Computed properties of Hf5Zr3N8 (P2/m)

The starting structure is that of HfN (Fm-3m), with 3/8 of the Hf replaced by Zr in one ordered arrangement.

The geometry is from r2SCAN (VASP, 520 eV cutoff) under symmetry constraints. Values from the machine-learned potential SevenNet-l3i5 follow a separate relaxation.

Computing times, on virtual CPUs of a shared Intel Xeon server
Method | k-points | One run
r2SCAN (VASP) | 6×9×3 | 4.1 min on 6 CPUs
LAK (VASP) | 6×9×3 | 8 min on 4 CPUs
SevenNet-l3i5 | n/a | under 1 s on 1 CPU
One run is the wall time to compute the 16-atom cell from scratch, at fixed geometry with those k-points, plus any analysis of its bands, orbitals and charges, which differs between methods.

The density of states is a broadened average over interpolated bands, and can be 20% or more from the value at the Fermi level itself.

Formation energy (eV/atom): r2SCAN gives −2.000, SevenNet-l3i5 gives −1.773
Bulk modulus (GPa): SevenNet-l3i5 gives 255
Density of states within 0.4 eV of E_F (states/eV per atom): r2SCAN gives 0.28

At 0 K, SevenNet-l3i5 finds no imaginary vibration in a supercell of 32 atoms.

The crystal is monoclinic (P2/m). Its primitive cell in POSCAR format:
Hf5Zr3N8
1.0
5.5738 0 -0.0052
0 3.2056 0
-1.8678 0 10.4855
N Zr Hf
8 3 5
Direct
0.8783 0 0.1204
0.137 0.5 0.3726
0.863 0.5 0.6274
0.3866 0 0.6231
0.1217 0 0.8796
0.6296 0.5 0.8771
0.3704 0.5 0.1229
0.6134 0 0.3769
0.7522 0.5 0.2508
0 0 0.5
0.2478 0.5 0.7492
0.7514 0 0.7509
0 0.5 0
0.2486 0 0.2491
0.5 0.5 0.5
0.5 0 0